Relaxed structures: Cd4Mg3S2Se5

Biaxial strain was applied to Cd4Mg3S2Se5 in the (11-20) plane. Positive strain is tensile. The atoms and the rest of the lattice relaxed, so that the only stress is the imposed one.

Cd4Mg3S2Se5 (R3m), relaxed in HSE06 (VASP):
{"group": "R3m", "cell": {"a": 3.901, "c": 67.151}, "sites": [["Cd", "3a", 0, 0, 0.142], ["Cd", "3a", 0, 0, 0.289], ["Cd", "3a", 0, 0, 0.4252], ["Cd", "3a", 0, 0, 0.8589], ["Mg", "3a", 0, 0, 0.0004], ["Mg", "3a", 0, 0, 0.574], ["Mg", "3a", 0, 0, 0.7101], ["S", "3a", 0, 0, 0.3554], ["S", "3a", 0, 0, 0.6459], ["Se", "3a", 0, 0, 0.0666], ["Se", "3a", 0, 0, 0.2177], ["Se", "3a", 0, 0, 0.5006], ["Se", "3a", 0, 0, 0.7837], ["Se", "3a", 0, 0, 0.9305]]}

Cd4Mg3S2Se5 (R3m), relaxed in vdW-DF3-opt1 (Quantum ESPRESSO):
{"group": "R3m", "cell": {"a": 3.893, "c": 66.952}, "sites": [["Cd", "3a", 0, 0, 0.1412], ["Cd", "3a", 0, 0, 0.5747], ["Cd", "3a", 0, 0, 0.711], ["Cd", "3a", 0, 0, 0.858], ["Mg", "3a", 0, 0, 0.2898], ["Mg", "3a", 0, 0, 0.4261], ["Mg", "3a", 0, 0, 0.9997], ["S", "3a", 0, 0, 0.3541], ["S", "3a", 0, 0, 0.6446], ["Se", "3a", 0, 0, 0.0694], ["Se", "3a", 0, 0, 0.2163], ["Se", "3a", 0, 0, 0.4994], ["Se", "3a", 0, 0, 0.7824], ["Se", "3a", 0, 0, 0.9332]]}

Cd4Mg3S2Se5 (R3m), -1.2% biaxial strain in the (11-20) plane, relaxed in HSE06 (VASP):
{"group": "Cm", "cell": {"a": 6.676, "b": 3.938, "c": 22.227, "beta": 95.75}, "sites": [["Cd", "2a", 0.0776, 0.5, 0.7246], ["Cd", "2a", 0.1395, 0, 0.4231], ["Cd", "2a", 0.2083, 0.5, 0.133], ["Cd", "2a", 0.3585, 0.5, 0.5739], ["Mg", "2a", 0.2935, 0, 0.8697], ["Mg", "2a", 0.4239, 0, 0.278], ["Mg", "2a", 0.4986, 0.5, 0.9988], ["S", "2a", 0.1461, 0.5, 0.9339], ["S", "2a", 0.3521, 0, 0.0621], ["Se", "2a", 0.0675, 0, 0.2085], ["Se", "2a", 0.2179, 0, 0.6491], ["Se", "2a", 0.2802, 0.5, 0.3468], ["Se", "2a", 0.437, 0.5, 0.8003], ["Se", "2a", 0.4991, 0, 0.4981]]}

Cd4Mg3S2Se5 (R3m), -1.2% biaxial strain in the (11-20) plane, relaxed in PBEsol (VASP):
{"group": "Cm", "cell": {"a": 6.641, "b": 3.918, "c": 22.065, "beta": 95.76}, "sites": [["Cd", "2a", 0.0772, 0.5, 0.724], ["Cd", "2a", 0.1398, 0, 0.4236], ["Cd", "2a", 0.2085, 0.5, 0.133], ["Cd", "2a", 0.3585, 0.5, 0.5738], ["Mg", "2a", 0.2931, 0, 0.8694], ["Mg", "2a", 0.4242, 0, 0.2783], ["Mg", "2a", 0.4988, 0.5, 0.9991], ["S", "2a", 0.146, 0.5, 0.9339], ["S", "2a", 0.3526, 0, 0.0626], ["Se", "2a", 0.0674, 0, 0.2081], ["Se", "2a", 0.2177, 0, 0.6487], ["Se", "2a", 0.2808, 0.5, 0.3478], ["Se", "2a", 0.4363, 0.5, 0.7993], ["Se", "2a", 0.4992, 0, 0.4984]]}

Cd4Mg3S2Se5 (R3m), -1.2% biaxial strain in the (11-20) plane, relaxed in r2SCAN (VASP):
{"group": "Cm", "cell": {"a": 6.682, "b": 3.942, "c": 22.248, "beta": 95.75}, "sites": [["Cd", "2a", 0.0775, 0.5, 0.7243], ["Cd", "2a", 0.1396, 0, 0.4233], ["Cd", "2a", 0.2083, 0.5, 0.1332], ["Cd", "2a", 0.3586, 0.5, 0.5738], ["Mg", "2a", 0.2935, 0, 0.8694], ["Mg", "2a", 0.424, 0, 0.2782], ["Mg", "2a", 0.4986, 0.5, 0.9989], ["S", "2a", 0.146, 0.5, 0.9338], ["S", "2a", 0.352, 0, 0.0622], ["Se", "2a", 0.0676, 0, 0.2086], ["Se", "2a", 0.218, 0, 0.6489], ["Se", "2a", 0.2803, 0.5, 0.347], ["Se", "2a", 0.4369, 0.5, 0.8], ["Se", "2a", 0.4991, 0, 0.4982]]}

Cd4Mg3S2Se5 (R3m), +1.2% biaxial strain in the (11-20) plane, relaxed in HSE06 (VASP):
{"group": "Cm", "cell": {"a": 6.838, "b": 3.87, "c": 22.767, "beta": 95.75}, "sites": [["Cd", "2a", 0.1425, 0, 0.426], ["Cd", "2a", 0.2855, 0, 0.8668], ["Cd", "2a", 0.3576, 0.5, 0.5767], ["Cd", "2a", 0.4278, 0, 0.2753], ["Mg", "2a", 0.0716, 0.5, 0.7218], ["Mg", "2a", 0.2141, 0.5, 0.1304], ["Mg", "2a", 0.4992, 0.5, 0.0013], ["S", "2a", 0.1439, 0.5, 0.938], ["S", "2a", 0.3571, 0, 0.0663], ["Se", "2a", 0.001, 0.5, 0.5018], ["Se", "2a", 0.0707, 0, 0.2], ["Se", "2a", 0.2154, 0, 0.653], ["Se", "2a", 0.285, 0.5, 0.351], ["Se", "2a", 0.4284, 0.5, 0.7916]]}

Cd4Mg3S2Se5 (R3m), +1.2% biaxial strain in the (11-20) plane, relaxed in PBEsol (VASP):
{"group": "Cm", "cell": {"a": 6.802, "b": 3.846, "c": 22.601, "beta": 95.76}, "sites": [["Cd", "2a", 0.1426, 0, 0.4262], ["Cd", "2a", 0.286, 0, 0.8668], ["Cd", "2a", 0.3574, 0.5, 0.5761], ["Cd", "2a", 0.428, 0, 0.2763], ["Mg", "2a", 0.0718, 0.5, 0.7214], ["Mg", "2a", 0.214, 0.5, 0.1309], ["Mg", "2a", 0.4991, 0.5, 0.0009], ["S", "2a", 0.1439, 0.5, 0.9371], ["S", "2a", 0.3569, 0, 0.0663], ["Se", "2a", 0.0006, 0.5, 0.5016], ["Se", "2a", 0.0707, 0, 0.2012], ["Se", "2a", 0.2154, 0, 0.6519], ["Se", "2a", 0.2851, 0.5, 0.3514], ["Se", "2a", 0.4286, 0.5, 0.792]]}

Cd4Mg3S2Se5 (R3m), +1.2% biaxial strain in the (11-20) plane, relaxed in r2SCAN (VASP):
{"group": "Cm", "cell": {"a": 6.844, "b": 3.872, "c": 22.789, "beta": 95.75}, "sites": [["Cd", "2a", 0.1427, 0, 0.4262], ["Cd", "2a", 0.2858, 0, 0.8666], ["Cd", "2a", 0.3574, 0.5, 0.5765], ["Cd", "2a", 0.4281, 0, 0.2759], ["Mg", "2a", 0.0716, 0.5, 0.7216], ["Mg", "2a", 0.2143, 0.5, 0.1308], ["Mg", "2a", 0.499, 0.5, 0.001], ["S", "2a", 0.1436, 0.5, 0.9376], ["S", "2a", 0.357, 0, 0.0663], ["Se", "2a", 0.0006, 0.5, 0.5018], ["Se", "2a", 0.0707, 0, 0.2004], ["Se", "2a", 0.2154, 0, 0.6527], ["Se", "2a", 0.2853, 0.5, 0.3513], ["Se", "2a", 0.4285, 0.5, 0.7914]]}

Cd4Mg3S2Se5 (R3m), +2.4% biaxial strain in the (11-20) plane, relaxed in HSE06 (VASP) (doubtful: two programs disagree under PBEsol):
{"group": "Cm", "cell": {"a": 6.919, "b": 3.836, "c": 23.037, "beta": 95.75}, "sites": [["Cd", "2a", 0.1434, 0, 0.426], ["Cd", "2a", 0.2808, 0, 0.8665], ["Cd", "2a", 0.3558, 0.5, 0.5765], ["Cd", "2a", 0.4314, 0, 0.2756], ["Mg", "2a", 0.068, 0.5, 0.7216], ["Mg", "2a", 0.2193, 0.5, 0.1306], ["Mg", "2a", 0.4972, 0.5, 0.001], ["S", "2a", 0.1422, 0.5, 0.9377], ["S", "2a", 0.3599, 0, 0.0664], ["Se", "2a", 0.004, 0.5, 0.5019], ["Se", "2a", 0.0768, 0, 0.2005], ["Se", "2a", 0.211, 0, 0.6528], ["Se", "2a", 0.2849, 0.5, 0.3512], ["Se", "2a", 0.4253, 0.5, 0.7916]]}

Cd4Mg3S2Se5 (R3m), +2.4% biaxial strain in the (11-20) plane, relaxed in PBEsol (VASP) (doubtful: two programs disagree under PBEsol):
{"group": "Cm", "cell": {"a": 6.883, "b": 3.814, "c": 22.869, "beta": 95.76}, "sites": [["Cd", "2a", 0.1432, 0, 0.4261], ["Cd", "2a", 0.2817, 0, 0.8666], ["Cd", "2a", 0.356, 0.5, 0.5759], ["Cd", "2a", 0.4311, 0, 0.2764], ["Mg", "2a", 0.0683, 0.5, 0.7213], ["Mg", "2a", 0.2188, 0.5, 0.1311], ["Mg", "2a", 0.4978, 0.5, 0.0007], ["S", "2a", 0.1424, 0.5, 0.937], ["S", "2a", 0.3595, 0, 0.0665], ["Se", "2a", 0.0049, 0.5, 0.5016], ["Se", "2a", 0.0768, 0, 0.2016], ["Se", "2a", 0.2111, 0, 0.6517], ["Se", "2a", 0.2833, 0.5, 0.3515], ["Se", "2a", 0.4253, 0.5, 0.792]]}

Cd4Mg3S2Se5 (R3m), +2.4% biaxial strain in the (11-20) plane, relaxed in r2SCAN (VASP) (doubtful: two programs disagree under PBEsol):
{"group": "Cm", "cell": {"a": 6.925, "b": 3.841, "c": 23.059, "beta": 95.75}, "sites": [["Cd", "2a", 0.1434, 0, 0.4262], ["Cd", "2a", 0.2818, 0, 0.8664], ["Cd", "2a", 0.3558, 0.5, 0.5764], ["Cd", "2a", 0.4313, 0, 0.276], ["Mg", "2a", 0.0688, 0.5, 0.7214], ["Mg", "2a", 0.2191, 0.5, 0.1309], ["Mg", "2a", 0.4971, 0.5, 0.0009], ["S", "2a", 0.1414, 0.5, 0.9375], ["S", "2a", 0.3592, 0, 0.0664], ["Se", "2a", 0.0018, 0.5, 0.5018], ["Se", "2a", 0.0758, 0, 0.2007], ["Se", "2a", 0.2121, 0, 0.6526], ["Se", "2a", 0.2863, 0.5, 0.3514], ["Se", "2a", 0.4261, 0.5, 0.7914]]}

Cd4Mg3S2Se5 (R3m), +2.4% biaxial strain in the (11-20) plane, relaxed in vdW-DF3-opt1 (Quantum ESPRESSO):
{"group": "Cm", "cell": {"a": 6.904, "b": 3.829, "c": 22.969, "beta": 95.75}, "sites": [["Cd", "2a", 0.1422, 0, 0.4259], ["Cd", "2a", 0.2808, 0, 0.8666], ["Cd", "2a", 0.3599, 0.5, 0.5764], ["Cd", "2a", 0.4287, 0, 0.2758], ["Mg", "2a", 0.0675, 0.5, 0.7217], ["Mg", "2a", 0.2188, 0.5, 0.1305], ["Mg", "2a", 0.4976, 0.5, 0.0007], ["S", "2a", 0.1428, 0.5, 0.9376], ["S", "2a", 0.3601, 0, 0.0663], ["Se", "2a", 0.02, 0.5, 0.5021], ["Se", "2a", 0.082, 0, 0.2008], ["Se", "2a", 0.2034, 0, 0.6525], ["Se", "2a", 0.2715, 0.5, 0.3511], ["Se", "2a", 0.4248, 0.5, 0.7919]]}

Cd4Mg3S2Se5 (R3m), +2.4% biaxial strain in the (11-20) plane, other dimensions held, relaxed in HSE06 (VASP):
{"group": "Cm", "cell": {"a": 6.919, "b": 3.901, "c": 23.037, "beta": 95.75}, "sites": [["Cd", "2a", 0.1428, 0, 0.4261], ["Cd", "2a", 0.2841, 0, 0.8665], ["Cd", "2a", 0.3571, 0.5, 0.5764], ["Cd", "2a", 0.4286, 0, 0.2758], ["Mg", "2a", 0.0705, 0.5, 0.7215], ["Mg", "2a", 0.2156, 0.5, 0.1308], ["Mg", "2a", 0.4985, 0.5, 0.0009], ["S", "2a", 0.1436, 0.5, 0.9376], ["S", "2a", 0.358, 0, 0.0665], ["Se", "2a", 0.0029, 0.5, 0.5019], ["Se", "2a", 0.0728, 0, 0.2007], ["Se", "2a", 0.2138, 0, 0.6527], ["Se", "2a", 0.284, 0.5, 0.3513], ["Se", "2a", 0.4277, 0.5, 0.7916]]}

Cd4Mg3S2Se5 (R3m), +2.4% biaxial strain in the (11-20) plane, other dimensions held, relaxed in PBEsol (VASP):
{"group": "Cm", "cell": {"a": 6.883, "b": 3.881, "c": 22.869, "beta": 95.76}, "sites": [["Cd", "2a", 0.1426, 0, 0.4261], ["Cd", "2a", 0.2851, 0, 0.8665], ["Cd", "2a", 0.357, 0.5, 0.5758], ["Cd", "2a", 0.4283, 0, 0.2766], ["Mg", "2a", 0.0713, 0.5, 0.7212], ["Mg", "2a", 0.2148, 0.5, 0.1312], ["Mg", "2a", 0.4987, 0.5, 0.0007], ["S", "2a", 0.1437, 0.5, 0.9369], ["S", "2a", 0.3574, 0, 0.0665], ["Se", "2a", 0.0008, 0.5, 0.5015], ["Se", "2a", 0.0717, 0, 0.2018], ["Se", "2a", 0.215, 0, 0.6515], ["Se", "2a", 0.2852, 0.5, 0.3517], ["Se", "2a", 0.4283, 0.5, 0.792]]}

Cd4Mg3S2Se5 (R3m), +2.4% biaxial strain in the (11-20) plane, other dimensions held, relaxed in r2SCAN (VASP):
{"group": "Cm", "cell": {"a": 6.925, "b": 3.905, "c": 23.059, "beta": 95.75}, "sites": [["Cd", "2a", 0.1428, 0, 0.4262], ["Cd", "2a", 0.2846, 0, 0.8663], ["Cd", "2a", 0.3569, 0.5, 0.5762], ["Cd", "2a", 0.4289, 0, 0.2761], ["Mg", "2a", 0.0709, 0.5, 0.7213], ["Mg", "2a", 0.2156, 0.5, 0.1311], ["Mg", "2a", 0.4983, 0.5, 0.0008], ["S", "2a", 0.143, 0.5, 0.9374], ["S", "2a", 0.3576, 0, 0.0665], ["Se", "2a", 0.001, 0.5, 0.5018], ["Se", "2a", 0.0722, 0, 0.2009], ["Se", "2a", 0.2146, 0, 0.6524], ["Se", "2a", 0.2855, 0.5, 0.3515], ["Se", "2a", 0.428, 0.5, 0.7914]]}
